Cd2Zn2S3Te (P3m1)

The starting structure is that of CdS (P6_3mc), with 1/2 of the Cd replaced by Zn and 1/4 of the S replaced by Te in one ordered arrangement.

How was it computed?
PBEsol: plane-wave DFT, gave the structure
PET-OMAD-S+D3(BJ): machine-learned potential, relaxed for itself

Computing times, on virtual CPUs of a shared Intel Xeon (Granite Rapids) server
Method | k-points | One run
PBEsol | 8×8×2 | 68 s on 1 CPU
r2SCAN | 8×8×2 | 32 s on 1 CPU
PET-OMAD-S+D3(BJ) | n/a | under 1 s on 1 CPU
One run is the wall time to compute the 8-atom cell from scratch, at fixed geometry with those k-points, plus any analysis of its bands, orbitals and charges, which differs between methods.

The formation energy's elemental references include the S8 molecule.

Where are the atoms?
The crystal is trigonal (P3m1). Its primitive cell in extended XYZ format, in Å:
8
Lattice="4.0362 0 0 -2.0181 3.4955 0 0 0 13.5582" pbc="T T T"
S 2.018 1.165 6.234
S 2.018 1.165 12.64
S 0 2.33 9.205
Zn 0 2.33 13.284
Zn 0 2.33 6.886
Cd 2.018 1.165 3.744
Cd 2.018 1.165 10.118
Te 0 2.33 2.346

What is known of its stability?
At 0 K, PBEsol finds no imaginary vibration at the zone centre, though PET-OMAD-S+D3(BJ) finds a vibration that is very soft or unstable.

What does the calculation predict?
Method | Formation energy (eV/atom) | Volume per atom (Å³) | Bulk modulus (GPa) | Highest TO phonon at Γ (cm⁻¹)
PBEsol | −0.555 | 23.91 | 58 | 321
PET-OMAD-S+D3(BJ) | −0.561 | 23.11 | 62 | 335

It has no band gap in PBEsol. The force field Stillinger-Weber disagrees on the highest TO phonon at Γ, giving 441 cm⁻¹. The hybrid PBE0+D3(BJ) in a DFT program has no result, as its electronic state failed the program's own checks.